Crystal record: B5N3PAs (Imm2)

The starting structure is that of BN (F-43m), with 1/5 of the N replaced by P and 1/5 of the N replaced by As in one ordered arrangement.

How was it computed?
The geometry is from r2SCAN (VASP, 520 eV cutoff) under symmetry constraints. Single-point runs followed with the hybrid HSE06 (VASP).

Computing times, on virtual CPUs of a shared AMD EPYC server
Method | k-points | One run
r2SCAN (VASP) | 8×8×8 | 3.7 min on 1 CPU
revTPSS (VASP) | 8×8×8 | 5.3 min on 1 CPU
mBEEF (VASP) | 8×8×8 | 4 min on 1 CPU
B3PW91 (VASP) | 5×5×5 | 5 min on 12 CPUs
HSE06 (VASP) | 5×5×5 | 5.4 min on 12 CPUs
One run is the wall time to compute the 10-atom cell from scratch, at fixed geometry with those k-points, plus any analysis of its bands, orbitals and charges, which differs between methods.

The formation energy's elemental references include orthorhombic P. For the thermal conductivity, force constants were fitted to randomly displaced supercells, with k-meshes of their own, for the phonons' Boltzmann equation with three-phonon, four-phonon and isotope scattering. The crystal is perfect, ordered and at its 0 K volume, and conduction and scattering by electrons are left out. With r2SCAN or PBEsol, half of about 90 measured crystals came within a fifth and nine in ten within a factor of 2, not counting the softest and most anharmonic, for which no value is given. Where no program gave Born charges under r2SCAN, PBEsol's were used, which in eleven tests changed a value by up to 4%. A random alloy can conduct several times less than an ordered one, and tens of times less if its masses differ widely. A learned potential lacks long-range dipole forces, and is typically 10 to 25% from DFT.

Where are the atoms?
{"space_group": "Imm2 (No. 44)", "abc_angstrom": [2.865, 2.877, 20.233], "angles": [90, 90, 90], "sites": [["B", "2a", 0, 0, 0.9749], ["B", "2a", 0, 0, 0.3909], ["B", "2a", 0, 0, 0.8068], ["B", "2a", 0, 0, 0.2224], ["B", "2a", 0, 0, 0.6049], ["N", "2b", 0, 0.5, 0.4329], ["N", "2b", 0.5, 0, 0.349], ["N", "2b", 0, 0.5, 0.2653], ["P", "2b", 0.5, 0, 0.1623], ["As", "2b", 0, 0.5, 0.0405]]}

What does the calculation predict?
Property | r2SCAN | HSE06
Band gap (eV) | 0.71 | 1.31
Formation energy (eV/atom) | −0.369 | n/a
Volume per atom (Å³) | 8.34 | n/a
Mean lattice thermal conductivity at 300 K (W/(m K)) | 75.0 | n/a

In r2SCAN the gap is direct; the valence edge is mainly B p and As p; the conduction edge is mainly B p and N s. PBEsol in the program VASP disagrees on the band gap, giving 0.17 eV. The tight-binding model GFN1-xTB disagrees on the band gap, giving 1.82 eV.

What is known of its stability?
At 0 K, r2SCAN finds no imaginary vibration at the zone centre.